HfTi2Hg3 (P4/mmm)

HfTi2Hg3 was built from HfTi2Zn3 (P4/mmm) by replacing Zn by Hg.

How was it computed?
Our DFT code relaxed the cell in r2SCAN, with our DFT code's soft PAW datasets, plane waves to 500 eV, Gaussian smearing of 0.1 eV. A copy was also relaxed with the hybrid HSE06 (our DFT code), PBEsol (our DFT code) and the machine-learned potential PET-OMat-S.

Computing times, on virtual CPUs of a shared AMD EPYC server
Method | k-points | One run
r2SCAN (our DFT code) | 12×12×4 | 72 s on 1 CPU
PBEsol (our DFT code) | 12×12×4 | 40 s on 1 CPU
r2SCAN (our DFT code, second run) | 12×12×4 | 69 s on 1 CPU
N12-SX (VASP) | 7×7×2 | not given
HSE06 (our DFT code) | 11×11×4 | 39 s on 8 CPUs
PET-OMat-S | n/a | under 1 s on 1 CPU
PBEsol+DMFT (w2dynamics) | 12×12×4 | not given
One run is the wall time to compute the 6-atom cell from scratch, at fixed geometry with those k-points, plus any analysis of its bands, orbitals and charges, which differs between methods. DMFT's k-points and times are for primitive cells, which can have fewer atoms, and one run covers its bands and all the iterations of its loop.

A machine-learned potential finds that this structure, once disturbed, distorts and gains at least 10 meV per atom. HSE06 tends to make a metal's bands too wide and its moments too large, so a GGA is often nearer to measurement. The density of states is a broadened average over interpolated bands, and can be 20% or more from the value at the Fermi level itself.

Where are the atoms?
Tetragonal, P4/mmm (No. 123), with a = 3.355 Å, c = 10.250 Å
Ti 2g (0, 0, 0.3405)
Hg 1d (1/2, 1/2, 1/2), 2h (1/2, 1/2, 0.1795)
Hf 1a (0, 0, 0)

What does the calculation predict?
Property | r2SCAN | HSE06 | PBEsol | PET-OMat-S
Formation energy (eV/atom) | −0.030 | −0.021 | −0.114 | 0.008
Volume per atom (Å³) | 19.23 | 19.22 | 18.78 | 19.66
Bulk modulus (GPa) | n/a | n/a | 127 | 107
Density of states at E_F (states/eV per atom) | 0.55 | 0.26 | 0.80 | n/a
Shear modulus (GPa) | n/a | n/a | 38 | 30
Debye temperature from elasticity (K) | n/a | n/a | 217 | 194

It has no band gap in r2SCAN, and the states at the Fermi level are mainly Ti d. It has none in HSE06 either. Local-orbital PBEsol in the program SIESTA has no result, as it relaxes the crystal to another structure. Dynamical mean-field theory (PBEsol+DMFT in w2dynamics; U = 3.7 eV and J = 0.57 eV on Ti d) describes the paramagnet at 600 K. Such results depend on U and J. The paramagnet is a Fermi liquid. It has a mass enhancement of 1.3 and no large unscreened d moment.

What is known of its stability?
At 0 K, r2SCAN finds no imaginary vibration at the zone centre, though PET-OMat-S finds it unstable, with imaginary vibration in a supercell of 24 atoms (down to 28i cm⁻¹).